Relaxed structures: Pd4GeSi3

In Pd4GeSi3, one Si atom in 12 (site 3 of 3) was replaced by Ni, Zn or Sn. All runs used one cell of 32 atoms, in which the atoms and the lattice relaxed.

Pd4GeSi3 (Pm), relaxed in r2SCAN:
{"group": "Pm", "cell": {"a": 5.65, "b": 3.455, "c": 6.191, "beta": 90.05}, "sites": [["Ge", "1a", 0.1762, 0, 0.3854], ["Pd", "1a", 0.5048, 0, 0.113], ["Pd", "1a", 0.9987, 0, 0.0002], ["Pd", "1b", 0.5033, 0.5, 0.5066], ["Pd", "1b", 0.9892, 0.5, 0.6282], ["Si", "1a", 0.6766, 0, 0.7396], ["Si", "1b", 0.3184, 0.5, 0.8822], ["Si", "1b", 0.8175, 0.5, 0.2365]]}

Pd4GeSi3 (Pm), relaxed in r2SCAN+rVV10:
{"group": "Pm", "cell": {"a": 5.633, "b": 3.443, "c": 6.173, "beta": 90.06}, "sites": [["Ge", "1a", 0.1758, 0, 0.3854], ["Pd", "1a", 0.5053, 0, 0.1139], ["Pd", "1a", 0.9994, 0, 0.9998], ["Pd", "1b", 0.5024, 0.5, 0.5059], ["Pd", "1b", 0.9886, 0.5, 0.6283], ["Si", "1a", 0.6761, 0, 0.7395], ["Si", "1b", 0.3188, 0.5, 0.8823], ["Si", "1b", 0.818, 0.5, 0.2366]]}

Ni substituting for Si (site 3 of 3) in Pd4GeSi3 (Pm), 1 in 12, relaxed in r2SCAN:
32
Lattice="-5.6726 0 -6.3433 5.6796 0 -6.3336 5.6761 -6.64 0.0048" pbc="T T T"
Pd 2.958 -3.19 -11.815
Si 4.577 -4.98 -11.132
Ge 6.686 -6.601 -10.259
Ge 1.016 -3.313 -10.292
Pd 2.819 -4.98 -9.431
Pd 2.876 -1.564 -9.399
Pd 5.556 -4.98 -8.721
Pd -0.055 -1.66 -8.71
Si 3.843 -3.293 -7.962
Si -1.833 -0.027 -7.967
Si 9.385 -6.431 -7.846
Ni 7.727 -4.98 -7.21
Si 1.797 -4.98 -7.106
Si 1.794 -1.534 -7.131
Pd 11.34 -6.629 -6.325
Pd -0.012 -3.331 -6.335
Pd 5.648 -3.291 -6.34
Pd -0.028 -0.029 -6.345
Pd 2.829 -3.237 -5.679
Pd -2.847 -0.083 -5.683
Pd 2.954 -0.13 -5.477
Si 4.671 -4.98 -4.925
Si 4.667 -1.687 -4.764
Si -1.009 -1.633 -4.768
Ge 1.012 -0.007 -3.954
Ge 1.006 -3.359 -3.925
Pd 2.932 -4.98 -3.35
Pd 2.873 -1.756 -3.061
Pd 5.632 -4.98 -2.369
Pd -0.059 -1.66 -2.372
Si 3.706 -3.529 -1.512
Si 1.79 -1.786 -0.793

Ni substituting for Si (site 3 of 3) in Pd4GeSi3 (Pm), 1 in 12, relaxed in PBEsol:
32
Lattice="-5.6594 0 -6.3031 5.667 0 -6.294 5.6632 -6.5845 0.0045" pbc="T T T"
Pd 2.959 -3.162 -11.747
Si 4.568 -4.938 -11.067
Ge 6.671 -6.548 -10.181
Ge 1.023 -3.287 -10.233
Pd 2.81 -4.938 -9.382
Pd 2.858 -1.556 -9.352
Pd 5.534 -4.938 -8.654
Pd -0.075 -1.667 -8.647
Si 3.834 -3.264 -7.912
Si -1.829 -0.028 -7.917
Si 9.378 -6.386 -7.802
Ni 7.696 -4.938 -7.163
Si 1.795 -4.938 -7.053
Si 1.78 -1.527 -7.087
Pd 0.004 -6.573 -6.296
Pd 0.004 -3.304 -6.296
Pd 5.646 -3.275 -6.31
Pd -0.018 -0.018 -6.315
Pd 2.831 -3.203 -5.627
Pd -2.832 -0.089 -5.632
Pd 2.956 -0.13 -5.448
Si 4.646 -4.938 -4.896
Si 4.659 -1.679 -4.736
Si -1.004 -1.613 -4.74
Ge 1.004 -3.328 -3.887
Ge 1.02 -0.005 -3.935
Pd 2.92 -4.938 -3.325
Pd 2.854 -1.736 -3.053
Pd 5.62 -4.938 -2.355
Pd -0.079 -1.625 -2.349
Si 3.711 -3.491 -1.508
Si 1.776 -1.766 -0.788

Ni substituting for Si (site 3 of 3) in Pd4GeSi3 (Pm), 1 in 12, relaxed in r2SCAN+rVV10:
32
Lattice="-5.6592 0 -6.3281 5.6666 0 -6.3189 5.6629 -6.6051 0.0046" pbc="T T T"
Pd 2.953 -3.176 -11.787
Si 4.573 -4.954 -11.104
Ge 1.015 -3.296 -10.272
Ge 6.668 -6.568 -10.234
Pd 2.812 -4.954 -9.414
Pd 2.865 -1.557 -9.382
Pd 5.544 -4.954 -8.695
Pd -0.061 -1.658 -8.688
Si 3.831 -3.275 -7.941
Si -1.832 -0.027 -7.946
Si 9.365 -6.399 -7.828
Ni 7.703 -4.954 -7.192
Si 1.796 -4.954 -7.09
Si 1.791 -1.526 -7.117
Pd 11.319 -6.596 -6.312
Pd -0.006 -3.311 -6.321
Pd 5.64 -3.278 -6.33
Pd -0.023 -0.024 -6.334
Pd 2.825 -3.219 -5.659
Pd -2.838 -0.083 -5.663
Pd 2.95 -0.126 -5.464
Si 4.66 -4.954 -4.908
Si 4.659 -1.681 -4.752
Si -1.004 -1.622 -4.757
Ge 1.001 -3.34 -3.915
Ge 1.011 -0.006 -3.948
Pd 2.92 -4.954 -3.341
Pd 2.861 -1.745 -3.059
Pd 5.618 -4.954 -2.364
Pd -0.065 -1.645 -2.364
Si 3.698 -3.509 -1.509
Si 1.787 -1.777 -0.793

Zn substituting for Si (site 3 of 3) in Pd4GeSi3 (Pm), 1 in 12, relaxed in r2SCAN:
32
Lattice="-5.674 0 -6.2445 5.6742 0 -6.2286 5.6741 -6.8259 0.008" pbc="T T T"
Pd 2.931 -3.306 -11.71
Si 4.586 -5.119 -11
Ge 6.692 -6.791 -10.053
Ge 1.011 -3.401 -10.11
Pd 2.809 -5.119 -9.317
Pd 2.858 -1.681 -9.283
Pd 5.519 -5.119 -8.603
Pd -0.061 -1.701 -8.563
Si 3.831 -3.413 -7.85
Si -1.843 0 -7.858
Si 9.513 -6.792 -7.814
Si 1.802 -5.119 -6.966
Zn 7.473 -5.119 -6.956
Si 1.79 -1.652 -6.987
Pd 0.009 -6.82 -6.231
Pd 0.009 -3.419 -6.231
Pd 5.625 -3.383 -6.22
Pd -0.049 -0.03 -6.228
Pd -2.831 -0.045 -5.554
Pd 2.843 -3.368 -5.546
Pd 2.931 -0.107 -5.473
Si 4.643 -5.119 -4.803
Si -1.012 -1.704 -4.723
Si 4.662 -1.709 -4.715
Ge 1.011 -0.012 -3.874
Ge 1.018 -3.448 -3.824
Pd 2.925 -5.119 -3.129
Pd 2.858 -1.732 -3.046
Pd 5.644 -5.119 -2.326
Pd -0.061 -1.712 -2.326
Si 3.839 -3.446 -1.585
Si 1.79 -1.761 -0.751

Zn substituting for Si (site 3 of 3) in Pd4GeSi3 (Pm), 1 in 12, relaxed in PBEsol:
32
Lattice="-5.6632 0 -6.2038 5.6639 0 -6.1884 5.6636 -6.7676 0.0077" pbc="T T T"
Pd 2.935 -3.281 -11.626
Si 4.578 -5.076 -10.93
Ge 6.682 -6.732 -9.981
Ge 1.014 -3.373 -10.044
Pd 2.798 -5.076 -9.264
Pd 2.842 -1.664 -9.231
Pd 5.501 -5.076 -8.536
Pd -0.074 -1.693 -8.504
Si 9.497 -6.729 -7.765
Si 3.824 -3.381 -7.803
Si -1.84 -0.003 -7.811
Si 1.798 -5.076 -6.914
Zn 7.465 -5.076 -6.912
Si 1.78 -1.638 -6.939
Pd 0.022 -6.761 -6.196
Pd 0.022 -3.391 -6.196
Pd 5.624 -3.355 -6.189
Pd -0.04 -0.029 -6.197
Pd 2.848 -3.333 -5.498
Pd -2.815 -0.051 -5.506
Pd 2.935 -0.103 -5.43
Si 4.628 -5.076 -4.779
Si -1.011 -1.688 -4.694
Si 4.653 -1.696 -4.686
Ge 1.018 -3.42 -3.792
Ge 1.014 -0.01 -3.848
Pd 2.911 -5.076 -3.122
Pd 2.841 -1.72 -3.035
Pd 5.626 -5.076 -2.308
Pd -0.075 -1.691 -2.308
Si 3.833 -3.423 -1.576
Si 1.779 -1.746 -0.743

Zn substituting for Si (site 3 of 3) in Pd4GeSi3 (Pm), 1 in 12, relaxed in r2SCAN+rVV10:
32
Lattice="-5.6597 0 -6.227 5.661 0 -6.2122 5.6604 -6.7943 0.0074" pbc="T T T"
Pd 2.926 -3.294 -11.675
Si 4.579 -5.096 -10.969
Ge 1.009 -3.386 -10.085
Ge 6.675 -6.76 -10.026
Pd 2.8 -5.096 -9.296
Pd 2.847 -1.673 -9.262
Pd 5.506 -5.096 -8.576
Pd -0.064 -1.695 -8.539
Si 9.488 -6.759 -7.793
Si 3.819 -3.397 -7.828
Si -1.841 0 -7.836
Si 1.788 -1.643 -6.969
Si 1.801 -5.096 -6.947
Zn 7.459 -5.096 -6.939
Pd 0.013 -6.788 -6.216
Pd 0.013 -3.404 -6.216
Pd 5.617 -3.37 -6.208
Pd -0.044 -0.027 -6.215
Pd 2.84 -3.35 -5.525
Pd 2.926 -0.103 -5.455
Pd -2.82 -0.047 -5.533
Si 4.633 -5.096 -4.789
Si -1.007 -1.696 -4.709
Si 4.654 -1.702 -4.702
Ge 1.008 -0.011 -3.865
Ge 1.014 -3.432 -3.814
Pd 2.912 -5.096 -3.125
Pd 2.847 -1.724 -3.042
Pd 5.628 -5.096 -2.32
Pd -0.065 -1.702 -2.319
Si 3.826 -3.432 -1.581
Si 1.787 -1.754 -0.75

Sn substituting for Si (site 3 of 3) in Pd4GeSi3 (Pm), 1 in 12, relaxed in r2SCAN:
32
Lattice="-5.7164 0 -6.216 5.7219 0 -6.2049 5.7192 -6.9399 0.0055" pbc="T T T"
Pd 2.966 -3.308 -11.654
Si 4.627 -5.205 -10.969
Ge 6.746 -6.897 -10.011
Ge 1.034 -3.439 -10.04
Pd 2.83 -5.205 -9.286
Pd 2.881 -1.693 -9.246
Pd 5.515 -5.205 -8.592
Pd -0.056 -1.717 -8.525
Si 3.831 -3.459 -7.836
Si -1.888 -0.011 -7.842
Si 3.948 -0.009 -7.843
Si 1.814 -5.205 -6.93
Sn 7.527 -5.205 -6.886
Si 1.809 -1.74 -6.946
Pd 0.008 -6.932 -6.205
Pd 0.008 -3.478 -6.205
Pd 5.63 -3.394 -6.186
Pd -0.089 -0.076 -6.192
Pd 2.86 -3.457 -5.521
Pd -2.859 -0.013 -5.526
Pd 2.964 -0.162 -5.443
Si 4.692 -5.205 -4.792
Si -1.013 -1.741 -4.692
Si 4.706 -1.729 -4.686
Ge 1.024 -3.513 -3.806
Ge 1.031 -0.031 -3.83
Pd 2.982 -5.205 -3.127
Pd 2.878 -1.777 -3.035
Pd 5.705 -5.205 -2.326
Pd -0.059 -1.753 -2.315
Si 3.945 -3.46 -1.632
Si 1.806 -1.73 -0.736

Sn substituting for Si (site 3 of 3) in Pd4GeSi3 (Pm), 1 in 12, relaxed in PBEsol:
32
Lattice="-5.6972 0 -6.1671 5.7018 0 -6.1552 5.6995 -6.8993 0.0059" pbc="T T T"
Pd 2.969 -3.292 -11.551
Si 4.608 -5.174 -10.89
Ge 1.031 -3.419 -9.956
Ge 6.725 -6.849 -9.921
Pd 2.808 -5.174 -9.227
Pd 2.856 -1.677 -9.181
Pd 5.479 -5.174 -8.508
Pd -0.069 -1.705 -8.455
Si 3.813 -3.437 -7.782
Si -1.886 -0.013 -7.788
Si 3.937 -0.007 -7.784
Si 1.806 -5.174 -6.865
Si 1.797 -1.725 -6.884
Sn 7.503 -5.174 -6.825
Pd 0.023 -6.895 -6.162
Pd 0.023 -3.454 -6.162
Pd -0.08 -0.079 -6.154
Pd 5.619 -3.371 -6.149
Pd 2.863 -3.43 -5.463
Pd -2.836 -0.019 -5.469
Pd 2.966 -0.157 -5.39
Si 4.674 -5.174 -4.766
Si -1.01 -1.726 -4.657
Si 4.689 -1.723 -4.651
Ge 1.023 -3.5 -3.766
Ge 1.029 -0.031 -3.795
Pd 2.964 -5.174 -3.112
Pd 2.854 -1.773 -3.02
Pd 5.677 -5.174 -2.302
Pd -0.071 -1.744 -2.294
Si 3.935 -3.443 -1.623
Si 1.795 -1.725 -0.723

Sn substituting for Si (site 3 of 3) in Pd4GeSi3 (Pm), 1 in 12, relaxed in r2SCAN+rVV10:
32
Lattice="-5.7008 0 -6.1981 5.7061 0 -6.1868 5.7034 -6.9111 0.0057" pbc="T T T"
Pd 2.96 -3.297 -11.616
Si 4.617 -5.183 -10.937
Ge 6.726 -6.867 -9.981
Ge 1.028 -3.425 -10.013
Pd 2.818 -5.183 -9.265
Pd 2.868 -1.684 -9.224
Pd 5.497 -5.183 -8.562
Pd -0.059 -1.71 -8.5
Si 3.817 -3.444 -7.814
Si -1.887 -0.012 -7.82
Si 3.934 -0.009 -7.818
Si 1.811 -5.183 -6.91
Sn 7.509 -5.183 -6.866
Si 1.806 -1.731 -6.926
Pd 0.012 -6.904 -6.189
Pd 0.012 -3.463 -6.189
Pd 5.618 -3.38 -6.173
Pd -0.085 -0.075 -6.178
Pd 2.856 -3.441 -5.498
Pd -2.847 -0.014 -5.504
Pd 2.958 -0.159 -5.423
Si 4.682 -5.183 -4.777
Si -1.007 -1.732 -4.677
Si 4.697 -1.723 -4.672
Ge 1.02 -3.5 -3.794
Ge 1.025 -0.031 -3.82
Pd 2.967 -5.183 -3.121
Pd 2.865 -1.771 -3.031
Pd 5.686 -5.183 -2.318
Pd -0.062 -1.746 -2.307
Si 3.931 -3.447 -1.626
Si 1.803 -1.724 -0.734
